Relaxed structures: Ca2PdZn4Si3

In Ca2PdZn4Si3, one Zn atom in 12 (site 3 of 3) was replaced by Ni, Ga or Au. All runs used one cell of 30 atoms, in which the atoms and the lattice relaxed.

Ni substituting for Zn (site 3 of 3) in Ca2PdZn4Si3 (P-4m2), 1 in 12, relaxed in r2SCAN:
30
Lattice="-4.0923 -4.1039 0 -4.0883 8.2038 0 0 0 -10.5109" pbc="T T T"
Pd -4.091 -0.001 -10.505
Si -2.045 2.051 -10.497
Zn -6.123 0.017 -9.064
Zn -2.059 -0.02 -9.064
Zn -6.135 4.101 -9.131
Ca -4.09 -2.064 -7.914
Ca -4.092 2.062 -7.914
Ca -4.089 6.153 -7.893
Si -6.141 0.009 -6.684
Si -2.041 -0.012 -6.684
Si -6.135 4.101 -6.715
Zn -4.091 -0.001 -5.247
Zn -6.158 2.057 -5.239
Zn -2.045 2.051 -5.246
Zn -4.1 4.128 -5.244
Zn -6.112 6.144 -5.239
Zn -4.078 8.177 -5.244
Si -4.08 -2.062 -3.805
Si -4.102 2.059 -3.805
Si -4.089 6.153 -3.712
Ca -2.016 -0.012 -2.6
Ca -6.135 4.101 -2.58
Ca -2.074 4.114 -2.6
Ni -4.089 6.153 -1.521
Zn -4.054 -2.057 -1.4
Zn -4.128 2.054 -1.4
Si -6.321 2.039 -0.093
Si -5.949 6.162 -0.093
Pd -4.054 4.139 -0.01
Pd -4.124 8.166 -0.01

Ni substituting for Zn (site 3 of 3) in Ca2PdZn4Si3 (P-4m2), 1 in 12, relaxed in PBEsol (doubtful: it relaxed to a cell whose proportions differ from the given one's by over 8%):
30
Lattice="-4.04 -4.0569 0 -4.0351 8.1088 0 0 0 -10.5354" pbc="T T T"
Si -2.018 2.027 -10.521
Zn -6.043 0.019 -9.068
Zn -2.034 -0.022 -9.068
Zn -6.056 4.053 -9.126
Ca -4.041 -2.041 -7.927
Ca -4.036 2.038 -7.927
Ca -4.036 6.081 -7.89
Si -6.058 0.006 -6.703
Si -2.019 -0.009 -6.703
Si -6.056 4.053 -6.731
Zn -4.038 -0.002 -5.252
Zn -6.075 2.031 -5.256
Zn -2.018 2.027 -5.257
Zn -4.044 4.074 -5.258
Zn -6.037 6.075 -5.256
Zn -4.028 8.088 -5.258
Si -4.027 -2.037 -3.809
Si -4.05 2.034 -3.809
Si -4.036 6.081 -3.739
Ca -1.989 -0.012 -2.607
Ca -6.056 4.053 -2.595
Ca -2.047 4.066 -2.607
Ni -4.036 6.081 -1.561
Zn -3.997 -2.039 -1.416
Zn -4.08 2.035 -1.416
Si -6.262 2.022 -0.093
Si -5.849 6.084 -0.093
Pd -4.038 -0.002 0.001
Pd -4.003 4.099 -0.01
Pd -4.069 8.063 -0.01

Ni substituting for Zn (site 3 of 3) in Ca2PdZn4Si3 (P-4m2), 1 in 12, relaxed in HSE06:
30
Lattice="-4.1172 -4.1352 0 -4.098 8.2513 0 0 0 -10.658" pbc="T T T"
Pd -4.044 4.234 -10.652
Pd -4.158 8.14 -10.652
Si -2.052 2.061 -10.639
Zn -6.16 4.119 -9.273
Zn -6.134 0.019 -9.189
Zn -2.088 -0.031 -9.189
Ca -4.122 -2.098 -8.034
Ca -4.099 2.086 -8.034
Ca -4.101 6.187 -7.929
Si -6.146 -0.01 -6.786
Si -2.076 -0.003 -6.786
Si -6.16 4.119 -6.839
Zn -2.067 -2.075 -5.334
Zn -4.111 -0.006 -5.285
Zn -6.154 2.062 -5.334
Zn -2.052 2.061 -5.29
Zn -8.209 4.11 -5.339
Zn -4.111 4.129 -5.339
Si -4.095 -2.081 -3.815
Si -4.126 2.068 -3.815
Si -4.101 6.187 -3.848
Ca -2.008 -0.018 -2.622
Ca -6.16 4.119 -2.623
Ca -2.096 4.141 -2.622
Ni -4.101 6.187 -1.686
Zn -4.021 -2.11 -1.352
Zn -4.201 2.097 -1.352
Si -6.509 2.067 -0.103
Si -5.811 6.171 -0.103
Pd -4.111 -0.006 -0.004

Ga substituting for Zn (site 3 of 3) in Ca2PdZn4Si3 (P-4m2), 1 in 12, relaxed in r2SCAN:
30
Lattice="-4.0703 -4.08 0 -4.0883 8.178 0 0 0 -10.6726" pbc="T T T"
Si -2.114 -2.042 -10.658
Pd -4.076 0.006 -10.665
Si -2.041 2.046 -10.671
Si -6.038 2.054 -10.658
Zn -2.014 0.008 -9.196
Zn -6.12 4.095 -9.172
Zn -2.069 4.084 -9.196
Ca -4.076 -2.031 -7.991
Ca -4.077 2.043 -7.991
Ca -4.085 6.135 -8.005
Si -2.032 -0.001 -6.801
Si -6.12 4.095 -6.78
Si -2.05 4.093 -6.801
Zn -2.039 -2.035 -5.334
Zn -4.076 0.006 -5.349
Zn -0.003 0.003 -5.33
Zn -6.114 2.047 -5.334
Zn -2.041 2.046 -5.349
Zn -4.079 4.089 -5.33
Si -4.078 -2.031 -3.886
Si -4.074 2.043 -3.886
Si -4.085 6.135 -3.866
Ca -2.035 0.007 -2.68
Ca -6.12 4.095 -2.679
Ca -2.047 4.085 -2.68
Zn -4.096 -2.019 -1.508
Zn -4.056 2.031 -1.508
Ga -4.085 6.135 -1.41
Pd -4.047 -4.05 -0.025
Pd -4.105 4.062 -0.025

Ga substituting for Zn (site 3 of 3) in Ca2PdZn4Si3 (P-4m2), 1 in 12, relaxed in PBEsol (doubtful: it relaxed to a cell whose proportions differ from the given one's by over 8%):
30
Lattice="-4.0218 -4.0277 0 -4.0578 8.0913 0 0 0 -10.6767" pbc="T T T"
Si -2.169 -1.975 -10.658
Pd -4.034 0.012 -10.672
Si -5.899 1.999 -10.658
Zn -2.02 0.02 -9.16
Zn -2.025 4.031 -9.16
Zn -6.063 4.058 -9.218
Ca -4.027 -2.005 -7.967
Ca -4.04 2.029 -7.967
Ca -4.052 6.071 -8.034
Si -2.005 -0.005 -6.795
Si -6.063 4.058 -6.817
Si -2.041 4.056 -6.795
Zn -4.034 0.012 -5.358
Zn -2.023 2.026 -5.356
Zn -6.076 2.049 -5.334
Zn -8.069 4.047 -5.332
Zn -4.056 4.068 -5.332
Zn -6.05 6.067 -5.334
Si -4.029 -2.006 -3.91
Si -4.039 2.03 -3.91
Si -4.052 6.071 -3.821
Ca -2.005 -0.002 -2.704
Ca -2.04 4.054 -2.704
Ca -6.063 4.058 -2.648
Zn -4.075 -1.951 -1.567
Zn -3.992 1.975 -1.567
Ga -4.052 6.071 -1.329
Pd -4.059 -3.917 -0.021
Si -2.023 2.026 -0.001
Pd -4.009 3.941 -0.021

Ga substituting for Zn (site 3 of 3) in Ca2PdZn4Si3 (P-4m2), 1 in 12, relaxed in HSE06:
30
Lattice="-4.0998 -4.1129 0 -4.1049 8.2308 0 0 0 -10.768" pbc="T T T"
Si -2.094 -2.087 -10.761
Pd -4.102 0.002 -10.754
Si -6.109 2.09 -10.761
Si -2.052 2.058 -10.763
Zn -1.998 -0.002 -9.305
Zn -2.106 4.118 -9.305
Zn -6.154 4.117 -9.222
Ca -4.106 -2.047 -8.073
Ca -4.097 2.05 -8.073
Ca -4.104 6.174 -8.06
Si -2.046 -0.002 -6.879
Si -2.058 4.118 -6.879
Si -6.154 4.117 -6.828
Zn -2.061 -2.041 -5.38
Zn -4.102 0.002 -5.399
Zn -0.01 0.008 -5.373
Zn -6.142 2.045 -5.38
Zn -2.052 2.058 -5.399
Zn -4.093 4.108 -5.373
Si -4.109 -2.045 -3.903
Si -4.094 2.049 -3.903
Si -4.104 6.174 -3.899
Ca -2.047 0.009 -2.692
Ca -6.154 4.117 -2.718
Ca -2.056 4.108 -2.692
Zn -4.116 -2.057 -1.494
Zn -4.087 2.061 -1.494
Ga -4.104 6.174 -1.457
Pd -8.135 4.104 -0.034
Pd -4.173 4.13 -0.034

Au substituting for Zn (site 3 of 3) in Ca2PdZn4Si3 (P-4m2), 1 in 12, relaxed in r2SCAN:
30
Lattice="-4.0998 -4.1156 0 -4.1422 8.2735 0 0 0 -10.583" pbc="T T T"
Si -2.26 -1.977 -10.573
Si -5.968 2.006 -10.573
Pd -4.164 -3.722 -10.516
Pd -4.063 3.75 -10.516
Zn -6.185 4.151 -9.222
Zn -6.13 0.021 -9.096
Zn -2.098 0.007 -9.096
Ca -4.135 6.209 -8.095
Ca -4.105 -2.045 -7.872
Ca -4.123 2.073 -7.872
Si -6.185 4.151 -6.777
Si -2.027 -0.016 -6.729
Si -2.102 4.16 -6.729
Zn -4.114 0.014 -5.332
Zn -6.237 2.113 -5.285
Zn -2.064 2.072 -5.322
Zn -8.214 4.109 -5.278
Zn -4.156 4.193 -5.278
Zn -6.133 6.189 -5.285
Si -4.095 -2.054 -3.925
Si -4.133 2.083 -3.925
Si -4.135 6.209 -3.732
Ca -2.001 -0.019 -2.67
Ca -2.127 4.163 -2.67
Ca -6.185 4.151 -2.518
Zn -4.175 -1.887 -1.604
Zn -4.052 1.915 -1.604
Au -4.135 6.209 -1.221
Pd -4.114 0.014 -0.001
Si -2.064 2.072 -0.01

Au substituting for Zn (site 3 of 3) in Ca2PdZn4Si3 (P-4m2), 1 in 12, relaxed in PBEsol (doubtful: it relaxed to a cell whose proportions differ from the given one's by over 8%):
30
Lattice="-4.0496 -4.0662 0 -4.1097 8.1923 0 0 0 -10.5745" pbc="T T T"
Si -2.237 -1.937 -10.569
Pd -4.07 0.02 -10.569
Si -5.902 1.977 -10.569
Pd -4.129 -3.672 -10.518
Pd -4.011 3.712 -10.518
Zn -6.125 4.116 -9.221
Zn -6.061 0.024 -9.063
Zn -2.078 0.016 -9.063
Ca -4.1 6.149 -8.085
Ca -4.055 -2.016 -7.858
Ca -4.084 2.056 -7.858
Si -6.125 4.116 -6.788
Si -2.001 -0.016 -6.717
Si -2.089 4.122 -6.717
Zn -4.07 0.02 -5.328
Zn -6.183 2.106 -5.28
Zn -2.045 2.053 -5.318
Zn -8.125 4.07 -5.271
Zn -4.124 4.162 -5.271
Zn -6.066 6.126 -5.28
Si -4.042 -2.028 -3.927
Si -4.098 2.068 -3.927
Si -4.1 6.149 -3.707
Ca -1.978 -0.012 -2.683
Ca -2.112 4.118 -2.683
Ca -6.125 4.116 -2.515
Zn -4.133 -1.85 -1.622
Zn -4.007 1.89 -1.622
Au -4.1 6.149 -1.214
Si -2.045 2.053 -0.006

Au substituting for Zn (site 3 of 3) in Ca2PdZn4Si3 (P-4m2), 1 in 12, relaxed in HSE06:
30
Lattice="-4.1251 -4.1407 0 -4.1812 8.3371 0 0 0 -10.6686" pbc="T T T"
Pd -4.144 0.019 -10.662
Pd -4.201 -3.707 -10.609
Pd -4.087 3.744 -10.609
Zn -6.234 4.187 -9.338
Zn -6.175 0.022 -9.174
Zn -2.112 0.015 -9.174
Ca -4.172 6.257 -8.171
Ca -4.126 -2.055 -7.934
Ca -4.162 2.092 -7.934
Si -6.234 4.187 -6.85
Si -2.032 -0.016 -6.793
Si -2.13 4.194 -6.793
Zn -4.144 0.019 -5.382
Zn -2.081 2.089 -5.37
Zn -6.291 2.137 -5.321
Zn -8.273 4.144 -5.314
Zn -4.195 4.231 -5.314
Zn -6.178 6.238 -5.321
Si -4.122 -2.063 -3.958
Si -4.165 2.101 -3.958
Si -4.172 6.257 -3.72
Ca -1.998 -0.026 -2.689
Ca -2.165 4.203 -2.689
Ca -6.234 4.187 -2.507
Zn -4.213 -1.869 -1.63
Zn -4.074 1.906 -1.63
Au -4.172 6.257 -1.173
Si -2.297 -1.968 -0.001
Si -5.991 2.005 -0.001
Si -2.081 2.089 -0.015
